Computed properties of Ni3AgN (Pm-3m)

This crystal was modelled from Mn3AgN (Pm-3m) by replacing Mn by Ni.

How was it computed?
PBEsol: plane-wave DFT (VASP), gave the structure
PET-OMat-S: machine-learned potential, relaxed for itself

Computing times, on virtual CPUs of a shared Intel Xeon (Granite Rapids) server
Method | k-points | One run
PBEsol (VASP) | 8×8×4 | not given
r2SCAN (our DFT code) | 8×8×4 | 2.9 min on 1 CPU
HSE03 (our DFT code) | 4×4×2 | 2.7 min on 2 CPUs
PET-OMat-S | n/a | under 1 s on 1 CPU
One run is the wall time to compute the 10-atom cell from scratch, at fixed geometry with those k-points, plus any analysis of its bands, orbitals and charges, which differs between methods.

The properties listed below are for a state with no moment on Ni. The density of states is a broadened average over interpolated bands, and can be 20% or more from the value at the Fermi level itself.

Where are the atoms?
The crystal is cubic (Pm-3m). Its 10-atom cell in JSON:
{"lattice_angstrom": [[0.0, -3.7692, 0.0], [3.7692, 0.0, 0.0], [0.0, 0.0, 7.5379]], "species": ["N", "N", "Ni", "Ni", "Ni", "Ni", "Ni", "Ni", "Ag", "Ag"], "fractional": [[0.5, 0.5, 0.25], [0.5, 0.5, 0.75], [0.5, 0.0, 0.25], [0.5, 0.5, 0.0], [0.0, 0.5, 0.25], [0.5, 0.0, 0.75], [0.5, 0.5, 0.5], [0.0, 0.5, 0.75], [0.0, 0.0, 0.0], [0.0, 0.0, 0.5]]}

What is known of its stability?
At 0 K, PET-OMat-S finds no imaginary vibration in a supercell of 40 atoms.

What does the calculation predict?
Property | PBEsol | PET-OMat-S
Formation energy (eV/atom) | −0.067 | −0.001
Volume per atom (Å³) | 10.71 | 11.15
Bulk modulus (GPa) | n/a | 186
Density of states within 0.4 eV of E_F (states/eV per atom) | 0.91 | n/a

It has no band gap in PBEsol, and the states at the Fermi level are mainly Ni d.